Computed properties of K3NaW2O6 (P-3)

This crystal was built from K2TeO3 (P-3) by replacing 25% of the K by Na in an ordered pattern, then replacing Te by W.

Method
We optimised the atoms and lattice with plane-wave r2SCAN in VASP, keeping the symmetry. We then ran the hybrid HSE06@PBE (GPAW) on the result. For comparison we relaxed it with PBEsol (GPAW) and the machine-learned potential SevenNet-0.

Computing times, on virtual CPUs of a shared server
Method | k-points | One run
r2SCAN (VASP) | 5×5×4 | not given
r2SCAN (GPAW) | 5×5×4 | 22 min on 8 CPUs
PBEsol (GPAW) | 5×5×4 | 4.2 min on 4 CPUs
MS2 (VASP) | 5×5×4 | not given
HSE06@PBE (GPAW) | 3×3×2 | 2.9 min on 4 CPUs
SevenNet-0 | n/a | under 1 s on 1 CPU
One run is the wall time to compute the 12-atom cell from scratch, at fixed geometry with those k-points, plus any analysis of its bands, orbitals and charges, which differs between methods.

An atom moved by 1.1 Å as the cell relaxed, so its bonds may not be those that it was built with. Spin-orbit coupling is left out of the properties listed below, though the crystal holds W. In r2SCAN, the valence edge lies off the points of symmetry and was only roughly located, which at times puts the hole mass 10% or more off.

Properties
Band gap (eV): r2SCAN gives 2.52, HSE06@PBE gives 3.25, PBEsol gives 1.99
Formation energy (eV/atom): r2SCAN gives −1.934, PBEsol gives −1.767
Volume per atom (Å³): r2SCAN gives 20.37, PBEsol gives 20.18, SevenNet-0 gives 21.05
Harmonic-mean hole mass (m_e): r2SCAN gives 3.14, PBEsol gives 2.44

In r2SCAN the gap is direct; the valence edge is mainly W d and W s; the conduction edge is mainly W d and O p.

Stability
At 0 K, SevenNet-0 finds it unstable against strain.

Structure
The crystal is trigonal, P-3 (No. 147), with a = 6.265 Å, c = 7.190 Å. Its sites are O 6g (0.2282, 0.3450, 0.220); Na 1a (0, 0, 0); K 2d (2/3, 1/3, 0.240), 1b (0, 0, 1/2); W 2d (1/3, 2/3, 0.240). Na has 6 O at 2.47 Å; W has 3 O at 1.79 Å.